Relaxed structures: Li12Cu3SeBr14

A second Se atom was put on Br sites at different distances from the first, in Se-doped Li4CuBr5. All runs used one cell of 30 atoms, in which the atoms and the lattice relaxed.

Li12Cu3SeBr14 (Cm), relaxed in r2SCAN:
{"group": "Cm", "cell": {"a": 7.047, "b": 12.206, "c": 17.061, "beta": 97.92}, "sites": [["Br", "2a", 0.0446, 0, 0.1498], ["Br", "2a", 0.1478, 0.5, 0.9477], ["Br", "2a", 0.2486, 0, 0.745], ["Br", "2a", 0.3498, 0.5, 0.5443], ["Br", "4b", 0.0526, 0.3306, 0.1498], ["Br", "4b", 0.1498, 0.166, 0.9475], ["Br", "4b", 0.2484, 0.3335, 0.7454], ["Br", "4b", 0.3473, 0.1676, 0.5443], ["Br", "4b", 0.453, 0.3334, 0.359], ["Cu", "2a", 0.2701, 0.5, 0.3951], ["Cu", "4b", 0.3125, 0.1526, 0.3951], ["Li", "2a", 0.0992, 0.5, 0.7983], ["Li", "2a", 0.2003, 0, 0.5956], ["Li", "2a", 0.399, 0, 0.1968], ["Li", "2a", 0.4982, 0.5, 0.0004], ["Li", "4b", 0.001, 0.3323, 0.0004], ["Li", "4b", 0.0995, 0.1665, 0.798], ["Li", "4b", 0.1978, 0.3342, 0.5958], ["Li", "4b", 0.4016, 0.3333, 0.2047], ["Se", "2a", 0.4481, 0, 0.3444]]}

Li12Cu3SeBr14 (Cm), relaxed in PBEsol:
{"group": "Cm", "cell": {"a": 6.974, "b": 12.081, "c": 16.973, "beta": 97.88}, "sites": [["Br", "2a", 0.0439, 0, 0.15], ["Br", "2a", 0.1474, 0.5, 0.9474], ["Br", "2a", 0.2483, 0, 0.7441], ["Br", "2a", 0.3493, 0.5, 0.5431], ["Br", "4b", 0.0529, 0.3303, 0.15], ["Br", "4b", 0.1498, 0.1658, 0.9471], ["Br", "4b", 0.2481, 0.3335, 0.7446], ["Br", "4b", 0.3469, 0.1676, 0.543], ["Br", "4b", 0.4535, 0.3333, 0.3603], ["Cu", "2a", 0.2722, 0.5, 0.3954], ["Cu", "4b", 0.3117, 0.1535, 0.3954], ["Li", "2a", 0.0992, 0.5, 0.7984], ["Li", "2a", 0.2002, 0, 0.595], ["Li", "2a", 0.3989, 0, 0.1968], ["Li", "2a", 0.498, 0.5, 0.001], ["Li", "4b", 0.0014, 0.3321, 0.001], ["Li", "4b", 0.0996, 0.1665, 0.798], ["Li", "4b", 0.1976, 0.3342, 0.5954], ["Li", "4b", 0.4021, 0.3333, 0.2064], ["Se", "2a", 0.4481, 0, 0.3444]]}

Li12Cu3Se2Br13 (P1), close pair, relaxed in r2SCAN:
30
Lattice="6.1427 -3.5686 0.1596 6.125 3.5379 0.3135 -1.38 1.566 16.5209" pbc="T T T"
Li 0.321 0.163 0.073
Li 4.385 0.183 0.242
Br 2.325 -1.074 0.958
Br 6.495 -0.994 0.988
Br 4.33 2.547 1.104
Li 2.221 -1.11 3.482
Li 6.365 -1.073 3.541
Li 4.264 2.486 3.625
Br 4.282 -2.26 4.345
Br 2.199 1.258 4.348
Br 6.254 1.238 4.537
Li 2.129 1.194 6.88
Li 6.116 1.152 7.086
Li 10.292 1.233 7.19
Br 8.219 0.004 7.833
Br 6.163 3.546 7.839
Br 4.042 -0.037 7.933
Cu 8.188 0.191 10.277
Cu 6.308 3.437 10.284
Cu 3.93 -0.105 10.485
Br 6.161 -1.229 10.845
Br 4.068 2.39 10.851
Se 8.049 2.275 11.275
Li 7.024 -0.809 13.239
Li 4.872 2.908 13.245
Li 3.142 -0.57 13.384
Se 7.108 1.72 13.54
Br 5.003 -1.927 14.286
Br 2.894 1.718 14.293
Li 7.194 1.775 16.684

Li12Cu3Se2Br13 (P1), close pair, relaxed in PBEsol:
30
Lattice="6.0804 -3.5353 0.177 6.0615 3.5022 0.3442 -1.2955 1.5854 16.372" pbc="T T T"
Li 0.354 0.182 0.087
Li 4.375 0.199 0.274
Br 2.332 -1.062 0.961
Br 6.488 -0.951 0.977
Br 4.305 2.546 1.121
Li 2.213 -1.099 3.461
Li 6.327 -1.047 3.507
Li 4.234 2.472 3.617
Br 4.264 -2.226 4.326
Br 2.185 1.25 4.328
Br 6.197 1.227 4.546
Li 2.129 1.192 6.836
Li 6.071 1.143 7.071
Li 10.214 1.229 7.177
Br 8.157 0.01 7.82
Br 6.119 3.515 7.827
Br 4.011 -0.035 7.91
Cu 8.126 0.155 10.239
Cu 6.229 3.432 10.247
Cu 3.914 -0.094 10.408
Br 6.105 -1.212 10.779
Br 4.036 2.363 10.786
Se 7.979 2.255 11.192
Li 7.025 -0.786 13.142
Li 4.875 2.927 13.15
Li 3.195 -0.518 13.217
Se 7.083 1.726 13.46
Br 5.009 -1.878 14.184
Br 2.921 1.729 14.191
Li 7.26 1.829 16.469

Li12Cu3Se2Br13 (Cm), far pair, spin-polarized, relaxed in r2SCAN:
{"group": "Cm", "cell": {"a": 6.94, "b": 12.311, "c": 17.153, "beta": 96.76}, "sites": [["Br", "2a", 0.0448, 0, 0.1557], ["Br", "2a", 0.238, 0, 0.7408], ["Br", "2a", 0.347, 0.5, 0.5431], ["Br", "4b", 0.0513, 0.3294, 0.1499], ["Br", "4b", 0.155, 0.1578, 0.949], ["Br", "4b", 0.2458, 0.3318, 0.7438], ["Br", "4b", 0.3475, 0.1672, 0.5424], ["Br", "4b", 0.4528, 0.3333, 0.3593], ["Cu", "2a", 0.2694, 0.5, 0.3975], ["Cu", "4b", 0.3147, 0.1524, 0.3954], ["Li", "2a", 0.0896, 0.5, 0.7943], ["Li", "2a", 0.2004, 0, 0.5946], ["Li", "2a", 0.4036, 0, 0.1954], ["Li", "2a", 0.4927, 0.5, 0.0089], ["Li", "4b", 0.0185, 0.328, 0.9994], ["Li", "4b", 0.0984, 0.1658, 0.7998], ["Li", "4b", 0.1998, 0.333, 0.597], ["Li", "4b", 0.3993, 0.3321, 0.2055], ["Se", "2a", 0.1328, 0.5, 0.9407], ["Se", "2a", 0.4484, 0, 0.3437]]}

Li12Cu3Se2Br13 (Cm), far pair, spin-polarized, relaxed in PBEsol:
{"group": "Cm", "cell": {"a": 6.864, "b": 12.168, "c": 17.074, "beta": 96.9}, "sites": [["Br", "2a", 0.0441, 0, 0.1559], ["Br", "2a", 0.2397, 0, 0.7401], ["Br", "2a", 0.3459, 0.5, 0.5415], ["Br", "4b", 0.0515, 0.3289, 0.1505], ["Br", "4b", 0.1537, 0.1568, 0.9494], ["Br", "4b", 0.2478, 0.3315, 0.743], ["Br", "4b", 0.3475, 0.167, 0.5408], ["Br", "4b", 0.4523, 0.3333, 0.36], ["Cu", "2a", 0.2712, 0.5, 0.3974], ["Cu", "4b", 0.314, 0.1532, 0.3958], ["Li", "2a", 0.0934, 0.5, 0.7955], ["Li", "2a", 0.2006, 0, 0.5949], ["Li", "2a", 0.4031, 0, 0.1937], ["Li", "2a", 0.4837, 0.5, 0.0081], ["Li", "4b", 0.0185, 0.3289, 0.9994], ["Li", "4b", 0.1012, 0.1657, 0.8012], ["Li", "4b", 0.2007, 0.3328, 0.5974], ["Li", "4b", 0.3996, 0.3323, 0.206], ["Se", "2a", 0.1301, 0.5, 0.9405], ["Se", "2a", 0.4475, 0, 0.3434]]}

Li4CuBr5 (Cm), relaxed in r2SCAN:
{"group": "Cm", "cell": {"a": 7.098, "b": 4.098, "c": 16.918, "beta": 98.04}, "sites": [["Br", "2a", 0.0506, 0, 0.1511], ["Br", "2a", 0.1494, 0.5, 0.9482], ["Br", "2a", 0.2485, 0, 0.7454], ["Br", "2a", 0.3479, 0.5, 0.5443], ["Br", "2a", 0.451, 0, 0.3533], ["Cu", "2a", 0.299, 0.5, 0.3971], ["Li", "2a", 0.099, 0.5, 0.7971], ["Li", "2a", 0.1979, 0, 0.594], ["Li", "2a", 0.4009, 0, 0.2021], ["Li", "2a", 0.5, 0.5, 0.9999]]}

Li4CuBr5 (Cm), relaxed in PBEsol:
{"group": "Cm", "cell": {"a": 7.031, "b": 4.059, "c": 16.806, "beta": 98.03}, "sites": [["Br", "2a", 0.0505, 0, 0.1515], ["Br", "2a", 0.1492, 0.5, 0.948], ["Br", "2a", 0.2483, 0, 0.7446], ["Br", "2a", 0.3477, 0.5, 0.5431], ["Br", "2a", 0.4515, 0, 0.3545], ["Cu", "2a", 0.2989, 0.5, 0.3969], ["Li", "2a", 0.0001, 0, 0.0004], ["Li", "2a", 0.0991, 0.5, 0.797], ["Li", "2a", 0.1978, 0, 0.5934], ["Li", "2a", 0.401, 0, 0.2032]]}
